Crystal record: Zr3TiSb4 (P3m1)

Zr3TiSb4 was modelled from Zr3TiAs4 (P3m1) by replacing As by Sb.

The geometry is from r2SCAN (500 eV cutoff) under symmetry constraints. Values from PBEsol and the machine-learned potential SevenNet-l3i5 follow a separate relaxation.

Computing times, on virtual CPUs of a shared AMD EPYC server
Method | k-points | One run
r2SCAN | 10×10×3 | 75 s on 1 CPU
PBEsol | 10×10×3 | 42 s on 1 CPU
SevenNet-l3i5 | n/a | under 1 s on 1 CPU
PBEsol+DMFT (w2dynamics) | 10×10×2 | not given
One run is the wall time to compute the 8-atom cell from scratch, at fixed geometry with those k-points, plus any analysis of its bands, orbitals and charges, which differs between methods. DMFT's k-points and times are for primitive cells, which can have fewer atoms, and one run covers its bands and all the iterations of its loop.

The density of states is a broadened average over interpolated bands, and can be 20% or more from the value at the Fermi level itself.

Property | r2SCAN | PBEsol | SevenNet-l3i5
Formation energy (eV/atom) | −0.726 | −0.652 | −0.613
Volume per atom (Å³) | 24.15 | 23.32 | 24.18
Bulk modulus (GPa) | 97 | 101 | 88
Density of states at E_F (states/eV per atom) | 0.47 | 0.44 | n/a
Shear modulus (GPa) | 50 | 48 | 22
Debye temperature from elasticity (K) | 306 | 301 | 205
Highest phonon at Γ (cm⁻¹) | n/a | 250 | 216

It has no band gap in r2SCAN, and the states at the Fermi level are mainly Zr d and Ti d. Dynamical mean-field theory (PBEsol+DMFT in w2dynamics; U = 3.7 eV and J = 0.57 eV on Ti d; a static U of 2 eV on Sb p) describes the paramagnet at 600 K. Such results depend on U and J, and some true Mott insulators stay metals. The paramagnet is a Fermi liquid. It has a mass enhancement of 1.1 and no large unscreened d moment.

At 0 K, PBEsol finds no imaginary vibration at the zone centre, though SevenNet-l3i5 finds it unstable, with imaginary vibration in a supercell of 32 atoms (down to 61i cm⁻¹).

{"space_group": "P3m1 (No. 156)", "abc_angstrom": [4.082, 4.082, 13.386], "angles": [90, 90, 120], "sites": [["Ti", "1b", 0.3333, 0.6667, 0.7725], ["Sb", "1a", 0, 0, 0.6506], ["Sb", "1b", 0.3333, 0.6667, 0.1366], ["Sb", "1c", 0.6667, 0.3333, 0.3935], ["Sb", "1c", 0.6667, 0.3333, 0.878], ["Zr", "1a", 0, 0, 0.0023], ["Zr", "1a", 0, 0, 0.2717], ["Zr", "1b", 0.3333, 0.6667, 0.5155]]}